Relaxed structures: CrFeCo4Ge2

Biaxial strain was applied to CrFeCo4Ge2 in the (0001) plane. Positive strain is tensile. Indices refer to the conventional cell of the ordered crystal (R-3m). On the cubic axes of the simpler crystal in which Cr and Fe aren't told apart, (0001) is of the type {111}. The atoms and the rest of the lattice relaxed, so that the only stress is the imposed one.

CrFeCo4Ge2 (R-3m), -2% biaxial strain in the (0001) plane, spin-polarized, relaxed in PBEsol (VASP):
{"group": "R-3m", "cell": {"a": 3.926, "c": 19.862}, "sites": [["Co", "6c", 0, 0, 0.1231], ["Co", "6c", 0, 0, 0.3732], ["Cr", "3b", 0, 0, 0.5], ["Fe", "3a", 0, 0, 0], ["Ge", "6c", 0, 0, 0.2479]]}

CrFeCo4Ge2 (R-3m), -1% biaxial strain in the (0001) plane, spin-polarized, relaxed in PBEsol (VASP):
{"group": "R-3m", "cell": {"a": 3.966, "c": 19.721}, "sites": [["Co", "6c", 0, 0, 0.1231], ["Co", "6c", 0, 0, 0.373], ["Cr", "3b", 0, 0, 0.5], ["Fe", "3a", 0, 0, 0], ["Ge", "6c", 0, 0, 0.2478]]}

CrFeCo4Ge2 (R-3m), +1% biaxial strain in the (0001) plane, spin-polarized, relaxed in PBEsol (VASP):
{"group": "R-3m", "cell": {"a": 4.046, "c": 19.48}, "sites": [["Co", "6c", 0, 0, 0.1231], ["Co", "6c", 0, 0, 0.3727], ["Cr", "3b", 0, 0, 0.5], ["Fe", "3a", 0, 0, 0], ["Ge", "6c", 0, 0, 0.2476]]}

CrFeCo4Ge2 (R-3m), +2% biaxial strain in the (0001) plane, spin-polarized, relaxed in PBEsol (VASP):
{"group": "R-3m", "cell": {"a": 4.086, "c": 19.377}, "sites": [["Co", "6c", 0, 0, 0.1231], ["Co", "6c", 0, 0, 0.3725], ["Cr", "3b", 0, 0, 0.5], ["Fe", "3a", 0, 0, 0], ["Ge", "6c", 0, 0, 0.2475]]}

CrFeCo4Ge2 (R-3m), +2% biaxial strain in the (0001) plane, other dimensions held, spin-polarized, relaxed in PBEsol (VASP):
{"group": "R-3m", "cell": {"a": 4.086, "c": 19.594}, "sites": [["Co", "6c", 0, 0, 0.123], ["Co", "6c", 0, 0, 0.3725], ["Cr", "3b", 0, 0, 0.5], ["Fe", "3a", 0, 0, 0], ["Ge", "6c", 0, 0, 0.2475]]}
